Crystal record: Pd8InSn2 (Immm)

The starting structure is a calculated one from the Alexandria database (agm005904199).

Our DFT code relaxed the cell in r2SCAN, with our DFT code's soft PAW datasets, plane waves to 500 eV, Gaussian smearing of 0.1 eV. That geometry also served for the hybrid HSE06 (our DFT code). A copy was also relaxed with PBEsol (our DFT code).

Computing times, on virtual CPUs of a shared AMD EPYC server
Method | k-points | One run
r2SCAN (our DFT code) | 8×8×8 | 96 s on 2 CPUs
r2SCAN (VASP) | 8×8×8 | not given
PBEsol (our DFT code) | 8×8×8 | 98 s on 1 CPU
r2SCAN+D3(BJ)-ATM (our DFT code) | 8×8×8 | 1.9 min on 1 CPU
HSE06 (our DFT code) | 8×8×8 | 78 s on 16 CPUs
HSEsol (our DFT code) | 8×8×8 | 2.4 min on 16 CPUs
One run is the wall time to compute the 11-atom cell from scratch, at fixed geometry with those k-points, plus any analysis of its bands, orbitals and charges, which differs between methods.

HSE06 tends to make a metal's bands too wide and its moments too large, so a GGA is often nearer to measurement. The density of states is a broadened average over interpolated bands, and can be 20% or more from the value at the Fermi level itself.

The crystal is orthorhombic (Immm). Its primitive cell in JSON:
{"lattice_angstrom": [[-4.1327, 0.0, 0.0], [0.0, 7.3307, 0.0], [2.0664, -3.6653, -6.0988]], "species": ["Pd", "Pd", "Pd", "Pd", "Pd", "Pd", "Pd", "Pd", "In", "Sn", "Sn"], "fractional": [[0.0, 0.2857, 0.0], [0.0, 0.7143, 0.0], [0.8455, 0.8455, 0.691], [0.1545, 0.1545, 0.309], [0.6627, 0.8975, 0.3255], [0.3373, 0.1025, 0.6745], [0.6627, 0.428, 0.3255], [0.3373, 0.572, 0.6745], [0.5, 0.0, 0.0], [0.1781, 0.6781, 0.3562], [0.8219, 0.3219, 0.6438]]}

At 0 K, PBEsol finds no imaginary vibration at the zone centre.

Property | Method and value
Formation energy (eV/atom) | r2SCAN gives −0.498, PBEsol gives −0.492
Volume per atom (Å³) | r2SCAN gives 16.80, PBEsol gives 16.46
Bulk modulus (GPa) | PBEsol gives 158
Density of states within 0.4 eV of E_F (states/eV per atom) | r2SCAN gives 0.32, HSE06 gives 0.25, PBEsol gives 0.35
Shear modulus (GPa) | PBEsol gives 48
Debye temperature from elasticity (K) | PBEsol gives 276

It has no band gap in r2SCAN. It has none in HSE06 or HSEsol either.